Relaxed structures: Pb3V2O8

In Pb3V2O8, every V atom was replaced by As, Nb or Ta. Each began in the structure of Pb3V2O8, and the atoms and the lattice relaxed within its symmetry.

Pb3V2O8 (C2), relaxed in r2SCAN (VASP):
{"group": "C2", "cell": {"a": 9.414, "b": 6.279, "c": 7.484, "beta": 116.39}, "sites": [["O", "4c", 0.0264, 0.276, 0.2947], ["O", "4c", 0.0395, 0.7015, 0.2354], ["O", "4c", 0.2043, 0.5511, 0.6721], ["O", "4c", 0.2251, 0.4488, 0.0394], ["Pb", "2a", 0, 0.9937, 0], ["Pb", "4c", 0.2229, 0.9411, 0.6161], ["V", "4c", 0.0934, 0.4963, 0.7972]]}

Pb3V2O8 (C2), relaxed in PBE+U (SIESTA):
{"group": "C2", "cell": {"a": 9.601, "b": 6.358, "c": 7.613, "beta": 116.71}, "sites": [["O", "4c", 0.022, 0.2716, 0.2899], ["O", "4c", 0.0379, 0.7022, 0.2447], ["O", "4c", 0.2089, 0.5456, 0.675], ["O", "4c", 0.2257, 0.4578, 0.0399], ["Pb", "2a", 0, 0.9954, 0], ["Pb", "4c", 0.2241, 0.9413, 0.6141], ["V", "4c", 0.0954, 0.4957, 0.7966]]}

Pb3As2O8 (C2), relaxed in PBE+U (SIESTA):
{"group": "C2", "cell": {"a": 9.575, "b": 6.353, "c": 7.658, "beta": 115.0}, "sites": [["As", "4c", 0.0986, 0.4957, 0.7984], ["O", "4c", 0.0209, 0.2733, 0.2858], ["O", "4c", 0.0354, 0.7019, 0.2472], ["O", "4c", 0.2171, 0.5451, 0.68], ["O", "4c", 0.2289, 0.4554, 0.0361], ["Pb", "2a", 0, 0.9963, 0], ["Pb", "4c", 0.229, 0.9422, 0.6277]]}

Pb3Nb2O8 (C2), relaxed in r2SCAN (VASP):
{"group": "C2", "cell": {"a": 9.931, "b": 6.417, "c": 7.618, "beta": 119.67}, "sites": [["Nb", "4c", 0.09, 0.5032, 0.7987], ["O", "4c", 0.0412, 0.2748, 0.2978], ["O", "4c", 0.0535, 0.709, 0.2272], ["O", "4c", 0.1874, 0.5608, 0.6501], ["O", "4c", 0.2439, 0.4302, 0.055], ["Pb", "2a", 0, 0.995, 0], ["Pb", "4c", 0.2148, 0.9363, 0.5956]]}

Pb3Nb2O8 (C2), relaxed in PBE+U (SIESTA):
{"group": "C2", "cell": {"a": 10.162, "b": 6.494, "c": 7.763, "beta": 120.62}, "sites": [["Nb", "4c", 0.091, 0.5004, 0.7979], ["O", "4c", 0.0365, 0.2674, 0.2938], ["O", "4c", 0.0509, 0.7089, 0.237], ["O", "4c", 0.1933, 0.5536, 0.6586], ["O", "4c", 0.2424, 0.445, 0.0589], ["Pb", "2a", 0, 0.9987, 0], ["Pb", "4c", 0.2162, 0.9371, 0.5931]]}

Pb3Ta2O8 (C2), relaxed in r2SCAN (VASP):
{"group": "C2", "cell": {"a": 9.898, "b": 5.951, "c": 7.767, "beta": 119.27}, "sites": [["O", "4c", 0.0267, 0.276, 0.3062], ["O", "4c", 0.0573, 0.707, 0.2191], ["O", "4c", 0.194, 0.5614, 0.6478], ["O", "4c", 0.2435, 0.8592, 0.9581], ["Pb", "2a", 0, 0.0126, 0], ["Pb", "4c", 0.2177, 0.9883, 0.5946], ["Ta", "4c", 0.1095, 0.5136, 0.8114]]}

Pb3Ta2O8 (C2), relaxed in PBE+U (SIESTA) (doubtful: it relaxed to a cell whose proportions differ from the given one's by over 8%):
{"group": "C2", "cell": {"a": 10.185, "b": 6.497, "c": 7.773, "beta": 120.71}, "sites": [["O", "4c", 0.0366, 0.2681, 0.2941], ["O", "4c", 0.05, 0.7091, 0.2352], ["O", "4c", 0.1916, 0.5543, 0.6573], ["O", "4c", 0.242, 0.444, 0.0593], ["Pb", "2a", 0, 0.9993, 0], ["Pb", "4c", 0.216, 0.9358, 0.5936], ["Ta", "4c", 0.0906, 0.5008, 0.7979]]}

Pb3As2O8 (C2), held on the lattice of Pb3V2O8, relaxed in r2SCAN (VASP):
{"group": "C2", "cell": {"a": 9.414, "b": 6.279, "c": 7.484, "beta": 116.4}, "sites": [["As", "4c", 0.0936, 0.4965, 0.7987], ["O", "4c", 0.0281, 0.2799, 0.2902], ["O", "4c", 0.0381, 0.6999, 0.239], ["O", "4c", 0.2056, 0.5494, 0.6772], ["O", "4c", 0.2266, 0.4506, 0.0384], ["Pb", "2a", 0, 0.995, 0], ["Pb", "4c", 0.2206, 0.938, 0.62]]}

Pb3As2O8 (C2), held on the lattice of Pb3V2O8, relaxed in PBEsol (VASP):
{"group": "C2", "cell": {"a": 9.355, "b": 6.237, "c": 7.438, "beta": 117.0}, "sites": [["As", "4c", 0.0929, 0.4962, 0.7976], ["O", "4c", 0.0305, 0.2754, 0.2936], ["O", "4c", 0.0427, 0.701, 0.2417], ["O", "4c", 0.2058, 0.5504, 0.6744], ["O", "4c", 0.2306, 0.4486, 0.0414], ["Pb", "2a", 0, 0.9994, 0], ["Pb", "4c", 0.2167, 0.9405, 0.6142]]}

Pb3As2O8 (C2), held on the lattice of Pb3V2O8, relaxed in PBE+U (SIESTA):
{"group": "C2", "cell": {"a": 9.599, "b": 6.361, "c": 7.612, "beta": 116.7}, "sites": [["As", "4c", 0.0958, 0.4959, 0.7974], ["O", "4c", 0.0254, 0.2733, 0.2888], ["O", "4c", 0.0396, 0.7013, 0.2489], ["O", "4c", 0.2118, 0.5459, 0.6783], ["O", "4c", 0.2311, 0.4554, 0.0398], ["Pb", "2a", 0, 0.9975, 0], ["Pb", "4c", 0.2225, 0.9413, 0.6199]]}
